Relaxed structures: PAsO4

In a sheet of PAsO4, one O atom in 16 (site 1 of 3) was replaced by N or F. All runs used one cell of 24 atoms, in which the atoms and the in-plane lattice relaxed.

A sheet of PAsO4, relaxed in PBE (VASP):
24
Lattice="-5.1473 7.5074 0 -5.1473 -7.5074 0 0 0 18.4941" pbc="T T F"
O -6.434 -0.406 6.815
O -1.287 -0.406 6.815
P -6.434 -1.342 7.949
P -1.287 -1.342 7.949
O -7.67 -2.34 8.035
O -5.199 -2.34 8.035
O -2.522 -2.34 8.035
O -5.199 5.167 8.035
O -3.86 -4.316 9.123
O -3.86 3.192 9.123
As -6.434 1.281 9.213
As -1.287 1.281 9.213
As -3.86 -2.473 9.281
As -3.86 5.035 9.281
O -6.434 -0.562 9.371
O -1.287 -0.562 9.371
O -5.096 -6.094 10.459
P -3.86 -5.096 10.545
O -7.772 1.413 10.459
O -5.096 1.413 10.459
O -2.625 1.413 10.459
P -3.86 2.411 10.545
O -3.86 -4.16 11.68
O -3.86 3.348 11.68

F substituting for O (site 1 of 3) in a sheet of PAsO4, 1 in 16, spin-polarized, relaxed in PBE (VASP) (doubtful):
24
Lattice="-5.0805 7.931 0 -5.0805 -7.931 0 0 0 18.4941" pbc="T T F"
O -6.124 -0.412 6.933
O -1.497 -0.412 6.933
O -7.568 -2.388 7.833
O -5.133 5.543 7.833
P -6.364 -1.368 8.034
P -1.257 -1.368 8.034
O -5.188 -2.333 8.469
O -2.433 -2.333 8.469
O -3.81 3.35 8.694
As -6.652 1.28 9.115
As -0.969 1.28 9.115
As -3.81 5.178 9.061
O -6.746 -0.542 9.387
O -0.874 -0.542 9.387
O -3.81 -4.539 9.619
As -3.81 -1.794 9.582
O -5.02 1.433 9.92
O -2.601 1.433 9.92
P -3.81 2.457 10.039
O -5.094 -6.464 10.724
P -3.81 -5.544 10.707
O -7.607 1.467 10.724
O -3.81 3.309 11.244
F -3.81 -4.96 12.153
